BaPrAlO4 (I4mm)

This crystal was modelled from BaLaFeO4 (I4mm) by replacing Fe by Al, then replacing La by Pr. The last PBEsol run on this cell left a force of 0.10 eV/Å, so it isn't at rest in the electronic state that this run found.

How was it computed?
PBEsol: plane-wave DFT (VASP), gave the structure
LDA+U+SOC: plane-wave DFT (VASP; U = 6 eV on Pr f), at the PBEsol geometry
SevenNet-l3i5: machine-learned potential, relaxed for itself

Computing times, on virtual CPUs of a shared Intel Xeon server
Method | k-points | One run
PBEsol (VASP) | 7×7×7 | 10 min on 1 CPU
LDA+U+SOC (VASP) | 7×7×7 | 46 min on 2 CPUs
r2SCAN (VASP) | 7×7×7 | 12 min on 2 CPUs
SCAN+rVV10 (VASP) | 7×7×7 | 13 min on 2 CPUs
ωB97X (VASP) | 4×4×4 | 12 min on 16 CPUs
SevenNet-l3i5 | n/a | under 1 s on 1 CPU
One run is the wall time to compute the 7-atom cell from scratch, at fixed geometry with those k-points, plus any analysis of its bands, orbitals and charges, which differs between methods. Semilocal runs correct the energies, forces and stresses of ωB97X (VASP) for a coarse k-mesh, and a single run's time leaves them out.

PBEsol: Without U the 4f levels lie too near the Fermi level. LDA+U+SOC: An open 4f shell can settle in one of several states; the spins' axis needn't be the easy one; the orbital moments and any gap depend on which of an open shell's states the run finds, which needn't be the lowest. The spins were started parallel, and another order may lie lower. A review of the runs doubts the volume per atom and bulk modulus from SevenNet-l3i5, as this method may have relaxed the cell to another structure than the given one.

Where are the atoms?
{"space_group": "I4mm (No. 107)", "abc_angstrom": [3.795, 3.795, 12.625], "angles": [90, 90, 90], "sites": [["O", "2a", 0, 0, 0.5229], ["O", "2a", 0, 0, 0.2002], ["O", "4b", 0, 0.5, 0.345], ["Al", "2a", 0, 0, 0.3536], ["Ba", "2a", 0, 0, 0.001], ["Pr", "2a", 0, 0, 0.7158]]}

What does the calculation predict?
Property | Method and value
Band gap (eV) | PBEsol gives 0.00, LDA+U+SOC gives 2.49
Formation energy (eV/atom) | PBEsol gives −3.129, SevenNet-l3i5 gives −3.005
Spin moment per atom (μB) | PBEsol gives 0.29, LDA+U+SOC gives 0.27
Volume per atom (Å³) | PBEsol gives 12.99, SevenNet-l3i5 gives 14.06
Bulk modulus (GPa) | SevenNet-l3i5 gives 114
Harmonic-mean electron mass (m_e) | LDA+U+SOC gives 0.554

It has no band gap in PBEsol.

What is known of its stability?
At 0 K, SevenNet-l3i5 finds no imaginary vibration in a supercell of 28 atoms.